Relaxed structures: Ti5Ru4Al

Films of Ti5Ru4Al were cut with (110) or (101) faces. Each has the bulk's composition, and bare surfaces. Indices refer to the conventional cell of the ordered crystal (P4/mmm). On the cubic axes of the simpler crystal in which Al and Ru aren't told apart, (110) is of the type {110} and (101) is of the type {510}. The in-plane lattice was held at the bulk's, and all atoms relaxed.

The (101) surface of Ti5Ru4Al (P4/mmm), 12.0 Å film, relaxed in r2SCAN:
40
Lattice="15.7705 0 0 0 3.0826 0 0 0 24.4133" pbc="T T F"
Ti 9.256 0 6.596
Ru 1.212 1.541 6.752
Ti 12.202 0 7.239
Al 7.095 1.541 7.218
Ru 4.31 1.541 7.304
Ti 15.284 0 7.654
Ru 10.415 1.541 8.246
Ti 2.445 0 8.261
Ti 5.385 0 8.79
Ru 13.402 1.541 8.862
Ti 8.533 0 9.349
Ru 0.622 1.541 9.54
Ti 11.565 0 10.117
Ru 3.656 1.541 10.16
Ti 14.575 0 10.694
Al 6.674 1.541 10.698
Ru 9.723 1.541 11.25
Ti 1.8 0 11.321
Ti 4.736 0 11.922
Ru 12.771 1.541 11.898
Ti 8.045 0 12.491
Ru 0.01 1.541 12.515
Ti 10.981 0 13.093
Ru 3.058 1.541 13.164
Ti 13.976 0 13.72
Al 6.107 1.541 13.715
Ti 1.215 0 14.297
Ru 9.124 1.541 14.253
Ru 12.159 1.541 14.874
Ti 4.248 0 15.064
Ti 7.396 0 15.623
Ru 15.149 1.541 15.552
Ti 10.336 0 16.152
Ru 2.365 1.541 16.167
Ti 13.268 0 16.759
Ru 8.471 1.541 17.11
Ti 0.578 0 17.174
Al 5.686 1.541 17.195
Ru 11.569 1.541 17.662
Ti 3.525 0 17.817

The (101) surface of Ti5Ru4Al (P4/mmm), 12.0 Å film, relaxed in PBEsol:
40
Lattice="15.7126 0 0 0 3.0595 0 0 0 24.4133" pbc="T T F"
Ti 9.235 0 6.641
Ru 1.217 1.53 6.79
Al 7.054 1.53 7.229
Ti 12.156 0 7.257
Ru 4.284 1.53 7.335
Ti 15.217 0 7.683
Ti 2.433 0 8.299
Ru 10.381 1.53 8.281
Ti 5.363 0 8.818
Ru 13.356 1.53 8.885
Ti 8.505 0 9.367
Ru 0.613 1.53 9.555
Ti 11.527 0 10.129
Ru 3.632 1.53 10.174
Ti 14.518 0 10.703
Al 6.646 1.53 10.711
Ti 1.785 0 11.329
Ru 9.695 1.53 11.256
Ti 4.705 0 11.927
Ru 12.727 1.53 11.902
Ti 8.029 0 12.486
Ru 0.007 1.53 12.511
Ti 10.949 0 13.084
Ru 3.039 1.53 13.157
Ti 13.929 0 13.711
Al 6.088 1.53 13.702
Ru 9.102 1.53 14.239
Ti 1.207 0 14.284
Ru 12.121 1.53 14.858
Ti 4.229 0 15.047
Ru 15.09 1.53 15.528
Ti 7.371 0 15.596
Ti 10.301 0 16.114
Ru 2.353 1.53 16.132
Ti 13.229 0 16.73
Ru 8.45 1.53 17.079
Ti 0.577 0 17.157
Al 5.68 1.53 17.184
Ru 11.517 1.53 17.623
Ti 3.499 0 17.772
